Crystal record: Ti3Zn (P63/mmc)

This crystal was derived from Mn3Ga (P63/mmc) by replacing Mn by Ti, then replacing Ga by Zn.

How was it computed?
The geometry is from r2SCAN (our DFT code, 500 eV cutoff) under symmetry constraints. Values from the hybrid HSE06 (our DFT code), PBEsol (our DFT code) and the machine-learned potential PET-OMat-S follow a separate relaxation.

Computing times, on virtual CPUs of a shared Intel Xeon server
Method | k-points | One run
r2SCAN (our DFT code) | 8×8×9 | 70 s on 1 CPU
PBEsol (our DFT code) | 8×8×9 | 47 s on 1 CPU
TM (VASP) | 8×8×9 | not given
r2SCAN (our DFT code, second run) | 8×8×9 | 39 s on 1 CPU
HSE06 (our DFT code) | 8×8×9 | 53 s on 12 CPUs
HSE12s (our DFT code) | 8×8×9 | 55 s on 12 CPUs
PET-OMat-S | n/a | under 1 s on 1 CPU
One run is the wall time to compute the 8-atom cell from scratch, at fixed geometry with those k-points, plus any analysis of its bands, orbitals and charges, which differs between methods.

HSE06 tends to make a metal's bands too wide and its moments too large, so a GGA is often nearer to measurement. The density of states is a broadened average over interpolated bands, and can be 20% or more from the value at the Fermi level itself.

Where are the atoms?
Hexagonal, P63/mmc (No. 194), with a = 5.649 Å, c = 4.665 Å
Ti 6h (0.1713, 0.3426, 1/4)
Zn 2d (2/3, 1/3, 1/4)

What is known of its stability?
At 0 K, r2SCAN finds no imaginary vibration at the zone centre, though HSE06 finds it unstable, with imaginary vibration at the zone centre (down to 80i cm⁻¹).

What does the calculation predict?
Property | r2SCAN | HSE06 | PBEsol | PET-OMat-S
Formation energy (eV/atom) | −0.095 | −0.031 | −0.102 | −0.103
Volume per atom (Å³) | 16.12 | 16.22 | 15.65 | 16.34
Bulk modulus (GPa) | n/a | n/a | 120 | 103
Density of states at E_F (states/eV per atom) | 1.35 | 0.97 | 1.42 | n/a
Shear modulus (GPa) | n/a | n/a | 50 | 47
Debye temperature from elasticity (K) | n/a | n/a | 400 | 390
Highest phonon at Γ (cm⁻¹) | 289 | 292 | 280 | 264

It has no band gap in r2SCAN, and the states at the Fermi level are mainly Ti d. It has none in HSE06 or HSE12s either.